Computed properties of Zr3Ti4N7 (R-3m)

The starting structure is that of TiN (Fm-3m), with 3/7 of the Ti replaced by Zr in one ordered arrangement.

Method
Structure relaxed by r2SCAN in our DFT code. Relaxed separately: PBEsol (our DFT code) and the machine-learned potential MACE-MPA-0.

Computing times, on virtual CPUs of a shared AMD EPYC server
Method | k-points | One run
r2SCAN (our DFT code) | 12×12×12 | 1.8 min on 4 CPUs
r2SCAN (VASP) | 12×12×12 | not given
PBEsol (our DFT code) | 12×12×12 | 78 s on 2 CPUs
r2SCAN (our DFT code, second run) | 12×12×12 | 84 s on 2 CPUs
TASK (VASP) | 12×12×12 | not given
MACE-MPA-0 | n/a | under 1 s on 1 CPU
One run is the wall time to compute the 14-atom cell from scratch, at fixed geometry with those k-points, plus any analysis of its bands, orbitals and charges, which differs between methods.

The density of states is a broadened average over interpolated bands, and can be 20% or more from the value at the Fermi level itself.

Structure
Trigonal, R-3m (No. 166, hexagonal axes), with a = 3.108 Å, c = 53.182 Å
N 6c (0, 0, 0.3590), 6c (0, 0, 0.0704), 6c (0, 0, 0.2182), 3b (0, 0, 1/2)
Ti 6c (0, 0, 0.2852), 6c (0, 0, 0.4262)
Zr 3a (0, 0, 0), 6c (0, 0, 0.1409)

Properties
Property | r2SCAN | PBEsol | MACE-MPA-0
Formation energy (eV/atom) | −1.896 | −1.880 | −1.722
Bulk modulus (GPa) | n/a | 280 | 257
Density of states within 0.4 eV of E_F (states/eV per atom) | 0.37 | 0.37 | n/a
Shear modulus (GPa) | n/a | 178 | 137

Stability
At 0 K, PBEsol finds no imaginary vibration at the zone centre.